Relaxed structures: AgPd23Cu8B4

A second Ag atom was put on Pd sites at different distances from the first, in Ag-doped Pd6Cu2B. All runs used one cell of 36 atoms, in which the atoms and the lattice relaxed.

AgPd23Cu8B4 (P4mm), relaxed in r2SCAN:
{"group": "P4mm", "cell": {"a": 7.917, "c": 7.951}, "sites": [["Ag", "1b", 0.5, 0.5, 0.2589], ["B", "1a", 0, 0, 0.0007], ["B", "1b", 0.5, 0.5, 0.9829], ["B", "2c", 0, 0.5, 0.5009], ["Cu", "4d", 0.2459, 0.2459, 0.2503], ["Cu", "4d", 0.2497, 0.2497, 0.7507], ["Pd", "1a", 0, 0, 0.2565], ["Pd", "1a", 0, 0, 0.7451], ["Pd", "1b", 0.5, 0.5, 0.7363], ["Pd", "2c", 0, 0.5, 0.2446], ["Pd", "2c", 0, 0.5, 0.7569], ["Pd", "4e", 0, 0.2436, 0.5012], ["Pd", "4e", 0, 0.2567, 0.0002], ["Pd", "4f", 0.2454, 0.5, 0.0016], ["Pd", "4f", 0.2552, 0.5, 0.4997]]}

AgPd23Cu8B4 (P4mm), relaxed in PBEsol:
{"group": "P4mm", "cell": {"a": 7.859, "c": 7.889}, "sites": [["Ag", "1b", 0.5, 0.5, 0.2586], ["B", "1a", 0, 0, 0.0006], ["B", "1b", 0.5, 0.5, 0.9857], ["B", "2c", 0, 0.5, 0.5008], ["Cu", "4d", 0.2464, 0.2464, 0.2503], ["Cu", "4d", 0.2497, 0.2497, 0.7506], ["Pd", "1a", 0, 0, 0.2569], ["Pd", "1a", 0, 0, 0.7445], ["Pd", "1b", 0.5, 0.5, 0.7372], ["Pd", "2c", 0, 0.5, 0.244], ["Pd", "2c", 0, 0.5, 0.7572], ["Pd", "4e", 0, 0.2431, 0.501], ["Pd", "4e", 0, 0.2571, 0.0002], ["Pd", "4f", 0.2446, 0.5, 0.0011], ["Pd", "4f", 0.2557, 0.5, 0.5]]}

AgPd23Cu8B4 (P4mm), relaxed in r2SCAN+rVV10:
{"group": "P4mm", "cell": {"a": 7.884, "c": 7.915}, "sites": [["Ag", "1b", 0.5, 0.5, 0.2588], ["B", "1a", 0, 0, 0.0007], ["B", "1b", 0.5, 0.5, 0.9833], ["B", "2c", 0, 0.5, 0.501], ["Cu", "4d", 0.246, 0.246, 0.2503], ["Cu", "4d", 0.2496, 0.2496, 0.7506], ["Pd", "1a", 0, 0, 0.2567], ["Pd", "1a", 0, 0, 0.7448], ["Pd", "1b", 0.5, 0.5, 0.7363], ["Pd", "2c", 0, 0.5, 0.2444], ["Pd", "2c", 0, 0.5, 0.7572], ["Pd", "4e", 0, 0.2434, 0.5011], ["Pd", "4e", 0, 0.2569, 0.0002], ["Pd", "4f", 0.2451, 0.5, 0.0016], ["Pd", "4f", 0.2555, 0.5, 0.4996]]}

AgPd11Cu4B2 (Pm), close pair, relaxed in r2SCAN (doubtful: the cells may differ in a second way, such as a distortion that only some of them made, so their differences needn't come from the stated change):
{"group": "Pm", "cell": {"a": 7.867, "b": 8.065, "c": 7.868, "beta": 90.02}, "sites": [["Ag", "1b", 0.2571, 0.5, 0.4335], ["Ag", "1b", 0.5661, 0.5, 0.2612], ["B", "1a", 0.0018, 0, 0.9997], ["B", "1a", 0.5013, 0, 0.5008], ["B", "1b", 0.4977, 0.5, 0.9833], ["B", "1b", 0.9783, 0.5, 0.5042], ["Cu", "2c", 0.2484, 0.2315, 0.7522], ["Cu", "2c", 0.2488, 0.2275, 0.2461], ["Cu", "2c", 0.7523, 0.2324, 0.7528], ["Cu", "2c", 0.7554, 0.2285, 0.2484], ["Pd", "1a", 0.0047, 0, 0.2573], ["Pd", "1a", 0.2437, 0, 0.504], ["Pd", "1a", 0.2592, 0, 0.9956], ["Pd", "1a", 0.4986, 0, 0.2433], ["Pd", "1a", 0.5052, 0, 0.7582], ["Pd", "1a", 0.7443, 0, 0.0028], ["Pd", "1a", 0.7587, 0, 0.4973], ["Pd", "1a", 0.9975, 0, 0.7424], ["Pd", "1b", 0.0569, 0.5, 0.7526], ["Pd", "1b", 0.2477, 0.5, 0.0585], ["Pd", "1b", 0.4295, 0.5, 0.7401], ["Pd", "1b", 0.735, 0.5, 0.5691], ["Pd", "1b", 0.7541, 0.5, 0.9444], ["Pd", "1b", 0.9432, 0.5, 0.2467], ["Pd", "2c", 0.0017, 0.2581, 0.9997], ["Pd", "2c", 0.002, 0.2494, 0.4996], ["Pd", "2c", 0.4998, 0.2555, 0.5016], ["Pd", "2c", 0.5015, 0.2493, 0.0021]]}

AgPd11Cu4B2 (Pm), close pair, relaxed in r2SCAN+rVV10 (doubtful: the cells may differ in a second way, such as a distortion that only some of them made, so their differences needn't come from the stated change):
{"group": "Pm", "cell": {"a": 7.83, "b": 8.032, "c": 7.83, "beta": 90.03}, "sites": [["Ag", "1b", 0.2574, 0.5, 0.4338], ["Ag", "1b", 0.566, 0.5, 0.2611], ["B", "1a", 0.0017, 0, 0.9997], ["B", "1a", 0.5012, 0, 0.5008], ["B", "1b", 0.4977, 0.5, 0.9839], ["B", "1b", 0.979, 0.5, 0.5041], ["Cu", "2c", 0.2484, 0.2315, 0.7521], ["Cu", "2c", 0.2487, 0.228, 0.2463], ["Cu", "2c", 0.7523, 0.2322, 0.7528], ["Cu", "2c", 0.7552, 0.2288, 0.2484], ["Pd", "1a", 0.0058, 0, 0.2576], ["Pd", "1a", 0.2434, 0, 0.5051], ["Pd", "1a", 0.2594, 0, 0.9946], ["Pd", "1a", 0.4974, 0, 0.2429], ["Pd", "1a", 0.5064, 0, 0.7585], ["Pd", "1a", 0.7438, 0, 0.0041], ["Pd", "1a", 0.7591, 0, 0.496], ["Pd", "1a", 0.9963, 0, 0.742], ["Pd", "1b", 0.0566, 0.5, 0.7532], ["Pd", "1b", 0.2469, 0.5, 0.0584], ["Pd", "1b", 0.4304, 0.5, 0.7397], ["Pd", "1b", 0.735, 0.5, 0.5687], ["Pd", "1b", 0.7546, 0.5, 0.9446], ["Pd", "1b", 0.9433, 0.5, 0.2461], ["Pd", "2c", 0.0016, 0.2583, 0.9996], ["Pd", "2c", 0.002, 0.249, 0.4997], ["Pd", "2c", 0.4999, 0.256, 0.5015], ["Pd", "2c", 0.5012, 0.2488, 0.0021]]}

AgPd11Cu4B2 (P4/mmm), middle pair, relaxed in r2SCAN:
{"group": "P4/mmm", "cell": {"a": 7.925, "c": 7.974}, "sites": [["Ag", "2h", 0.5, 0.5, 0.265], ["B", "1a", 0, 0, 0], ["B", "1c", 0.5, 0.5, 0], ["B", "2e", 0, 0.5, 0.5], ["Cu", "8r", 0.2454, 0.2454, 0.2496], ["Pd", "2g", 0, 0, 0.2553], ["Pd", "4i", 0, 0.5, 0.2437], ["Pd", "4l", 0, 0.2569, 0], ["Pd", "4m", 0, 0.2436, 0.5], ["Pd", "4n", 0.2466, 0.5, 0], ["Pd", "4o", 0.2543, 0.5, 0.5]]}

AgPd11Cu4B2 (P4/mmm), middle pair, relaxed in PBEsol:
{"group": "P4/mmm", "cell": {"a": 7.866, "c": 7.908}, "sites": [["Ag", "2h", 0.5, 0.5, 0.2638], ["B", "1a", 0, 0, 0], ["B", "1c", 0.5, 0.5, 0], ["B", "2e", 0, 0.5, 0.5], ["Cu", "8r", 0.246, 0.246, 0.2497], ["Pd", "2g", 0, 0, 0.2559], ["Pd", "4i", 0, 0.5, 0.2432], ["Pd", "4l", 0, 0.2573, 0], ["Pd", "4m", 0, 0.243, 0.5], ["Pd", "4n", 0.2456, 0.5, 0], ["Pd", "4o", 0.2549, 0.5, 0.5]]}

AgPd11Cu4B2 (P4/mmm), middle pair, relaxed in r2SCAN+rVV10:
{"group": "P4/mmm", "cell": {"a": 7.889, "c": 7.939}, "sites": [["Ag", "2h", 0.5, 0.5, 0.2647], ["B", "1a", 0, 0, 0], ["B", "1c", 0.5, 0.5, 0], ["B", "2e", 0, 0.5, 0.5], ["Cu", "8r", 0.2456, 0.2456, 0.2497], ["Pd", "2g", 0, 0, 0.2556], ["Pd", "4i", 0, 0.5, 0.2435], ["Pd", "4l", 0, 0.2572, 0], ["Pd", "4m", 0, 0.2433, 0.5], ["Pd", "4n", 0.2461, 0.5, 0], ["Pd", "4o", 0.2547, 0.5, 0.5]]}

AgPd11Cu4B2 (Pm), far pair, relaxed in r2SCAN (doubtful: the cells may differ in a second way, such as a distortion that only some of them made, so their differences needn't come from the stated change):
{"group": "Pm", "cell": {"a": 7.905, "b": 8.0, "c": 7.908, "beta": 90.0}, "sites": [["Ag", "1a", 0.2398, 0, 0.5269], ["Ag", "1b", 0.529, 0.5, 0.2605], ["B", "1a", 0.5164, 0, 0.4989], ["B", "1a", 0.9995, 0, 0.0003], ["B", "1b", 0.4976, 0.5, 0.9834], ["B", "1b", 0.999, 0.5, 0.5003], ["Cu", "2c", 0.2462, 0.2495, 0.2464], ["Cu", "2c", 0.2492, 0.2538, 0.756], ["Cu", "2c", 0.7493, 0.2493, 0.7515], ["Cu", "2c", 0.7546, 0.2445, 0.2492], ["Pd", "1a", 0.0242, 0, 0.2554], ["Pd", "1a", 0.2566, 0, 0.9768], ["Pd", "1a", 0.4754, 0, 0.2458], ["Pd", "1a", 0.5221, 0, 0.7555], ["Pd", "1a", 0.7423, 0, 0.0222], ["Pd", "1a", 0.7641, 0, 0.4769], ["Pd", "1a", 0.975, 0, 0.7455], ["Pd", "1b", 0.024, 0.5, 0.7572], ["Pd", "1b", 0.2449, 0.5, 0.0263], ["Pd", "1b", 0.2544, 0.5, 0.4714], ["Pd", "1b", 0.4724, 0.5, 0.7356], ["Pd", "1b", 0.7435, 0.5, 0.5284], ["Pd", "1b", 0.7536, 0.5, 0.975], ["Pd", "1b", 0.9723, 0.5, 0.2437], ["Pd", "2c", 0.0003, 0.2457, 0.5012], ["Pd", "2c", 0.4984, 0.2526, 0.5003], ["Pd", "2c", 0.4998, 0.246, 0.0022], ["Pd", "2c", 0.9992, 0.2559, 0.0003]]}

AgPd11Cu4B2 (Pm), far pair, relaxed in PBEsol (doubtful: the cells may differ in a second way, such as a distortion that only some of them made, so their differences needn't come from the stated change):
{"group": "Pm", "cell": {"a": 7.852, "b": 7.928, "c": 7.852, "beta": 90.01}, "sites": [["Ag", "1a", 0.524, 0, 0.2403], ["Ag", "1b", 0.2598, 0.5, 0.5242], ["B", "1a", 0.0002, 0, 0.9995], ["B", "1a", 0.4994, 0, 0.5136], ["B", "1b", 0.5002, 0.5, 0.9992], ["B", "1b", 0.9861, 0.5, 0.4984], ["Cu", "2c", 0.2468, 0.2498, 0.2464], ["Cu", "2c", 0.2496, 0.2456, 0.7538], ["Cu", "2c", 0.7511, 0.2498, 0.7494], ["Cu", "2c", 0.7549, 0.2539, 0.2493], ["Pd", "1a", 0.0204, 0, 0.7421], ["Pd", "1a", 0.2449, 0, 0.4782], ["Pd", "1a", 0.256, 0, 0.0212], ["Pd", "1a", 0.4796, 0, 0.7631], ["Pd", "1a", 0.7447, 0, 0.9775], ["Pd", "1a", 0.7563, 0, 0.5203], ["Pd", "1a", 0.9792, 0, 0.257], ["Pd", "1b", 0.0219, 0.5, 0.2442], ["Pd", "1b", 0.2431, 0.5, 0.9769], ["Pd", "1b", 0.4765, 0.5, 0.2552], ["Pd", "1b", 0.5237, 0.5, 0.7432], ["Pd", "1b", 0.7366, 0.5, 0.4771], ["Pd", "1b", 0.7575, 0.5, 0.0203], ["Pd", "1b", 0.9786, 0.5, 0.7547], ["Pd", "2c", 0.0002, 0.2564, 0.9994], ["Pd", "2c", 0.0016, 0.2451, 0.4998], ["Pd", "2c", 0.5004, 0.2537, 0.4989], ["Pd", "2c", 0.501, 0.2449, 0]]}

AgPd11Cu4B2 (Pm), far pair, relaxed in r2SCAN+rVV10 (doubtful: the cells may differ in a second way, such as a distortion that only some of them made, so their differences needn't come from the stated change):
{"group": "Pm", "cell": {"a": 7.862, "b": 7.979, "c": 7.863, "beta": 90.01}, "sites": [["Ag", "1a", 0.5275, 0, 0.2398], ["Ag", "1b", 0.2605, 0.5, 0.5313], ["B", "1a", 0.0004, 0, 0.9995], ["B", "1a", 0.499, 0, 0.5158], ["B", "1b", 0.5003, 0.5, 0.999], ["B", "1b", 0.984, 0.5, 0.4975], ["Cu", "2c", 0.2465, 0.2491, 0.2464], ["Cu", "2c", 0.2493, 0.2444, 0.7543], ["Cu", "2c", 0.7513, 0.2488, 0.7494], ["Cu", "2c", 0.7558, 0.2531, 0.2492], ["Pd", "1a", 0.023, 0, 0.742], ["Pd", "1a", 0.2453, 0, 0.4749], ["Pd", "1a", 0.2559, 0, 0.0248], ["Pd", "1a", 0.4765, 0, 0.7642], ["Pd", "1a", 0.745, 0, 0.9745], ["Pd", "1a", 0.7561, 0, 0.5228], ["Pd", "1a", 0.9764, 0, 0.257], ["Pd", "1b", 0.0285, 0.5, 0.2444], ["Pd", "1b", 0.2432, 0.5, 0.9701], ["Pd", "1b", 0.4689, 0.5, 0.2547], ["Pd", "1b", 0.5306, 0.5, 0.7432], ["Pd", "1b", 0.7354, 0.5, 0.4701], ["Pd", "1b", 0.7576, 0.5, 0.0261], ["Pd", "1b", 0.9727, 0.5, 0.754], ["Pd", "2c", 0.0003, 0.256, 0.9992], ["Pd", "2c", 0.0022, 0.2459, 0.4999], ["Pd", "2c", 0.5002, 0.2529, 0.4984], ["Pd", "2c", 0.5012, 0.2456, 0.0004]]}
